Relaxed structures: TbYGa4

One point defect at a time was put into TbYGa4: Ga vacancy; Ga-on-Y antisite; Y-on-Tb antisite. The perfect cell has 24 atoms. Its lattice was held, and the atoms relaxed.

TbYGa4 (P6/mmm), spin-polarized, relaxed in PBEsol:
{"group": "P6/mmm", "cell": {"a": 4.176, "c": 8.024}, "sites": [["Ga", "4h", "1/3", "2/3", 0.2514], ["Tb", "1b", 0, 0, 0.5], ["Y", "1a", 0, 0, 0]]}

A neutral Ga vacancy in TbYGa4 (P6/mmm), 24-atom cell, spin-polarized, relaxed in PBEsol:
{"group": "P3m1", "cell": {"a": 8.352, "c": 8.024}, "sites": [["Ga", "1a", 0, 0, 0.7505], ["Ga", "1c", "2/3", "1/3", 0.2521], ["Ga", "1c", "2/3", "1/3", 0.7472], ["Ga", "3d", 0.0083, 0.5042, 0.2519], ["Ga", "3d", 0.1525, 0.305, 0.2501], ["Ga", "3d", 0.1662, 0.3324, 0.748], ["Ga", "3d", 0.5001, 0.0002, 0.7498], ["Tb", "1b", "1/3", "2/3", 0.498], ["Tb", "3d", 0.3354, 0.1677, 0.497], ["Y", "1b", "1/3", "2/3", 0.0027], ["Y", "3d", 0.3368, 0.1684, 0.0025]]}

A neutral Y-on-Tb antisite in TbYGa4 (P6/mmm), 24-atom cell, spin-polarized, relaxed in PBEsol:
{"group": "P6/mmm", "cell": {"a": 8.352, "c": 8.024}, "sites": [["Ga", "4h", "1/3", "2/3", 0.2531], ["Ga", "12o", 0.1667, 0.3333, 0.2503], ["Tb", "3g", 0, 0.5, 0.5], ["Y", "1a", 0, 0, 0], ["Y", "1b", 0, 0, 0.5], ["Y", "3f", 0, 0.5, 0]]}
